Crystal record: BeZnGe2N4 (I-4)

The starting structure is a calculated one from the Open Quantum Materials Database.

Method
r2SCAN: meta-GGA DFT (our DFT code), gave the structure
HSE06: hybrid DFT (our DFT code), at the r2SCAN geometry
PBEsol: plane-wave DFT (our DFT code), relaxed for itself
r2SCAN+D3(BJ)+SOC: meta-GGA DFT (our DFT code), relaxed for itself

Computing times, on virtual CPUs of a shared Intel Xeon server
Method | k-points | One run
r2SCAN (our DFT code) | 8×8×8 | 90 s on 1 CPU
PBEsol (our DFT code) | 8×8×8 | 67 s on 1 CPU
r2SCAN+D3(BJ)+SOC (our DFT code) | 8×8×8 | 2.5 min on 2 CPUs
HSE06 (our DFT code) | 4×4×4 | 78 s on 1 CPU
HISS+SOC (our DFT code) | 4×4×4 | 5.5 min on 2 CPUs
One run is the wall time to compute the 8-atom cell from scratch, at fixed geometry with those k-points, plus any analysis of its bands, orbitals and charges, which differs between methods.

Properties
Property | r2SCAN | HSE06 | PBEsol | r2SCAN+D3(BJ)+SOC
Band gap (eV) | 2.91 | 3.82 | 2.38 | 2.97
Formation energy (eV/atom) | −0.512 | n/a | −0.488 | −0.557
Volume per atom (Å³) | 10.24 | n/a | 10.22 | 10.13
Mean static permittivity | 9.7 | n/a | 10.2 | n/a
Bulk modulus (GPa) | n/a | n/a | 190 | n/a
Harmonic-mean electron mass (m_e) | 0.259 | n/a | 0.249 | 0.264
Harmonic-mean hole mass (m_e) | 0.52 | n/a | 0.50 | 0.53

In r2SCAN the gap is direct; the valence edge is mainly N p; the conduction edge is mainly N s and Ge s. BEEF-vdW in the program VASP disagrees on the formation energy, giving −0.332 eV/atom.

Stability
At 0 K, r2SCAN finds no imaginary vibration at the zone centre.

Structure
The crystal is tetragonal (I-4). Its primitive cell in extended XYZ format, in Å:
8
Lattice="-2.1758 2.1758 4.3239 2.1758 -2.1758 4.3239 2.1758 2.1758 -4.3239" pbc="T T T"
Be 2.176 0 2.162
N 1.057 -0.995 3.163
N 1.181 1.119 1.161
N 1.119 3.171 -1.161
N 0.995 1.057 5.484
Zn 0 0 0
Ge 0 0 4.324
Ge 0 2.176 2.162

Be has 4 N at 1.80 Å; Zn has 4 N at 2.00 Å; Ge has 4 N at 1.86 to 1.87 Å.